Relaxed structures: Sb4Se4TeS

In Sb4Se4TeS, every Sb atom was replaced by Sc, Ga or Bi. Each began in the structure of Sb4Se4TeS, and the atoms and the lattice relaxed within its symmetry.

Sb4Se4TeS (C2/m), relaxed in r2SCAN+rVV10 (VASP):
{"group": "C2/m", "cell": {"a": 19.679, "b": 4.055, "c": 6.983, "beta": 97.09}, "sites": [["S", "2a", 0, 0, 0], ["Sb", "4i", 0.0937, 0.5, 0.183], ["Sb", "4i", 0.1036, 0, 0.7057], ["Se", "4i", 0.1724, 0, 0.3849], ["Se", "4i", 0.1829, 0.5, 0.894], ["Te", "2d", 0, 0.5, 0.5]]}

Sc4Se4TeS (C2/m), relaxed in rev-vdW-DF2 (VASP):
{"group": "C2/m", "cell": {"a": 18.941, "b": 3.867, "c": 6.734, "beta": 96.75}, "sites": [["S", "2a", 0, 0, 0], ["Sc", "4i", 0.0928, 0.5, 0.1822], ["Sc", "4i", 0.1003, 0, 0.7058], ["Se", "4i", 0.1643, 0, 0.3808], ["Se", "4i", 0.1715, 0.5, 0.8913], ["Te", "2d", 0, 0.5, 0.5]]}

Ga4Se4TeS (C2/m), unstable to distortion according to a learned potential, relaxed in rev-vdW-DF2 (VASP):
{"group": "C2/m", "cell": {"a": 18.784, "b": 3.654, "c": 6.678, "beta": 99.96}, "sites": [["Ga", "4i", 0.0891, 0.5, 0.1663], ["Ga", "4i", 0.1161, 0, 0.6698], ["S", "2a", 0, 0, 0], ["Se", "4i", 0.1687, 0, 0.3585], ["Se", "4i", 0.1699, 0.5, 0.892], ["Te", "2d", 0, 0.5, 0.5]]}

Bi4Se4TeS (C2/m), relaxed in rev-vdW-DF2 (VASP):
{"group": "C2/m", "cell": {"a": 19.546, "b": 4.193, "c": 7.248, "beta": 97.21}, "sites": [["Bi", "4i", 0.0983, 0.5, 0.1862], ["Bi", "4i", 0.106, 0, 0.7085], ["S", "2a", 0, 0, 0], ["Se", "4i", 0.1787, 0, 0.3874], ["Se", "4i", 0.1875, 0.5, 0.8969], ["Te", "2d", 0, 0.5, 0.5]]}

Ga4Se4TeS (C2/m), held on the lattice of Sb4Se4TeS, relaxed in r2SCAN+rVV10 (VASP):
{"group": "C2/m", "cell": {"a": 19.674, "b": 4.053, "c": 6.988, "beta": 97.03}, "sites": [["Ga", "4i", 0.0783, 0, 0.7679], ["Ga", "4i", 0.1109, 0.5, 0.2322], ["S", "2a", 0, 0, 0], ["Se", "4i", 0.1492, 0.5, 0.9082], ["Se", "4i", 0.157, 0, 0.4063], ["Te", "2d", 0, 0.5, 0.5]]}

Ga4Se4TeS (C2/m), held on the lattice of Sb4Se4TeS, relaxed in rev-vdW-DF2 (VASP):
{"group": "C2/m", "cell": {"a": 19.318, "b": 4.08, "c": 7.038, "beta": 97.16}, "sites": [["Ga", "4i", 0.0818, 0, 0.7591], ["Ga", "4i", 0.1083, 0.5, 0.2218], ["S", "2a", 0, 0, 0], ["Se", "4i", 0.1545, 0.5, 0.9055], ["Se", "4i", 0.1579, 0, 0.4029], ["Te", "2d", 0, 0.5, 0.5]]}
